Relaxed structures: RuCoNi2Al5

Hydrostatic pressure was applied to RuCoNi2Al5. The atoms and the lattice relaxed at each pressure.

RuCoNi2Al5 (Pmm2), spin-polarized, unstable to distortion according to a learned potential, relaxed in PBEsol (VASP):
{"group": "Pmm2", "cell": {"a": 4.046, "b": 4.141, "c": 7.929}, "sites": [["Al", "1b", 0, 0.5, 0.4841], ["Al", "1b", 0, 0.5, 0.8343], ["Al", "1c", 0.5, 0, 0.1714], ["Al", "1c", 0.5, 0, 0.5054], ["Al", "1c", 0.5, 0, 0.8386], ["Co", "1a", 0, 0, 0.999], ["Ni", "1a", 0, 0, 0.343], ["Ni", "1a", 0, 0, 0.6697], ["Ru", "1b", 0, 0.5, 0.1545]]}

RuCoNi2Al5 (Pmm2), at 4 GPa, spin-polarized, relaxed in PBEsol (VASP):
{"group": "Pmm2", "cell": {"a": 3.998, "b": 4.096, "c": 7.883}, "sites": [["Al", "1b", 0, 0.5, 0.4853], ["Al", "1b", 0, 0.5, 0.834], ["Al", "1c", 0.5, 0, 0.1711], ["Al", "1c", 0.5, 0, 0.5053], ["Al", "1c", 0.5, 0, 0.8383], ["Co", "1a", 0, 0, 0.998], ["Ni", "1a", 0, 0, 0.3432], ["Ni", "1a", 0, 0, 0.6695], ["Ru", "1b", 0, 0.5, 0.1552]]}

RuCoNi2Al5 (Pmm2), at 8 GPa, spin-polarized, relaxed in PBEsol (VASP):
{"group": "Pmm2", "cell": {"a": 3.954, "b": 4.055, "c": 7.844}, "sites": [["Al", "1b", 0, 0.5, 0.4862], ["Al", "1b", 0, 0.5, 0.8337], ["Al", "1c", 0.5, 0, 0.171], ["Al", "1c", 0.5, 0, 0.5053], ["Al", "1c", 0.5, 0, 0.8381], ["Co", "1a", 0, 0, 0.9972], ["Ni", "1a", 0, 0, 0.3435], ["Ni", "1a", 0, 0, 0.6694], ["Ru", "1b", 0, 0.5, 0.1556]]}

RuCoNi2Al5 (Pmm2), at 16 GPa, spin-polarized, relaxed in PBEsol (VASP):
{"group": "Pmm2", "cell": {"a": 3.879, "b": 3.984, "c": 7.78}, "sites": [["Al", "1b", 0, 0.5, 0.4875], ["Al", "1b", 0, 0.5, 0.8329], ["Al", "1c", 0.5, 0, 0.1709], ["Al", "1c", 0.5, 0, 0.5055], ["Al", "1c", 0.5, 0, 0.8378], ["Co", "1a", 0, 0, 0.9958], ["Ni", "1a", 0, 0, 0.3443], ["Ni", "1a", 0, 0, 0.6694], ["Ru", "1b", 0, 0.5, 0.1559]]}
